Relaxed structures: Ba2InGa7

One point defect at a time was put into Ba2InGa7: Ga vacancy (site 2 of 5); Ba-on-Ga antisite (site 2 of 5). The perfect cell has 30 atoms. Its lattice was held, and the atoms relaxed.

A neutral Ga vacancy (site 2 of 5) in Ba2InGa7 (P-4m2), 30-atom cell, relaxed in r2SCAN:
{"group": "C222", "cell": {"a": 6.549, "b": 19.646, "c": 10.878}, "sites": [["Ba", "4k", 0.25, 0.25, 0.7449], ["Ba", "8l", 0.2461, 0.4174, 0.2627], ["Ga", "2b", 0, 0.5, 0], ["Ga", "2d", 0, 0, 0.5], ["Ga", "4g", 0, 0.1665, 0], ["Ga", "4h", 0, 0.1707, 0.5], ["Ga", "4h", 0, 0.3356, 0.5], ["Ga", "4k", 0.25, 0.25, 0.1374], ["Ga", "4k", 0.25, 0.25, 0.3751], ["Ga", "8l", 0.2339, 0.088, 0.6204], ["Ga", "8l", 0.2491, 0.0833, 0.8589], ["In", "2a", 0, 0, 0], ["In", "4g", 0, 0.3347, 0]]}

A neutral Ga vacancy (site 2 of 5) in Ba2InGa7 (P-4m2), 30-atom cell, relaxed in PBEsol:
{"group": "C222", "cell": {"a": 6.489, "b": 19.467, "c": 10.756}, "sites": [["Ba", "4k", 0.25, 0.25, 0.7442], ["Ba", "8l", 0.2478, 0.417, 0.2621], ["Ga", "2b", 0, 0.5, 0], ["Ga", "2d", 0, 0, 0.5], ["Ga", "4g", 0, 0.1661, 0], ["Ga", "4h", 0, 0.1697, 0.5], ["Ga", "4h", 0, 0.3353, 0.5], ["Ga", "4k", 0.25, 0.25, 0.1375], ["Ga", "4k", 0.25, 0.25, 0.375], ["Ga", "8l", 0.239, 0.0864, 0.6196], ["Ga", "8l", 0.2499, 0.4171, 0.8578], ["In", "2a", 0, 0, 0], ["In", "4g", 0, 0.3349, 0]]}

A neutral Ba-on-Ga antisite (site 2 of 5) in Ba2InGa7 (P-4m2), 30-atom cell, relaxed in r2SCAN:
{"group": "C222", "cell": {"a": 6.549, "b": 19.646, "c": 10.878}, "sites": [["Ba", "2c", 0, 0.5, 0.5], ["Ba", "4k", 0.25, 0.25, 0.7534], ["Ba", "8l", 0.2461, 0.0873, 0.2501], ["Ga", "2b", 0, 0.5, 0], ["Ga", "2d", 0, 0, 0.5], ["Ga", "4g", 0, 0.1667, 0], ["Ga", "4h", 0, 0.1793, 0.5], ["Ga", "4h", 0, 0.3316, 0.5], ["Ga", "4k", 0.25, 0.25, 0.1353], ["Ga", "4k", 0.25, 0.25, 0.3712], ["Ga", "8l", 0.2112, 0.097, 0.6258], ["Ga", "8l", 0.249, 0.0836, 0.8603], ["In", "2a", 0, 0, 0], ["In", "4g", 0, 0.3344, 0]]}

A neutral Ba-on-Ga antisite (site 2 of 5) in Ba2InGa7 (P-4m2), 30-atom cell, relaxed in PBEsol:
{"group": "C222", "cell": {"a": 6.489, "b": 19.467, "c": 10.756}, "sites": [["Ba", "2c", 0, 0.5, 0.5], ["Ba", "4k", 0.25, 0.25, 0.754], ["Ba", "8l", 0.2463, 0.0871, 0.2508], ["Ga", "2b", 0, 0.5, 0], ["Ga", "2d", 0, 0, 0.5], ["Ga", "4g", 0, 0.166, 0], ["Ga", "4h", 0, 0.1799, 0.5], ["Ga", "4h", 0, 0.3319, 0.5], ["Ga", "4k", 0.25, 0.25, 0.1345], ["Ga", "4k", 0.25, 0.25, 0.3696], ["Ga", "8l", 0.2115, 0.0967, 0.6255], ["Ga", "8l", 0.2499, 0.417, 0.8593], ["In", "2a", 0, 0, 0], ["In", "4g", 0, 0.3349, 0]]}
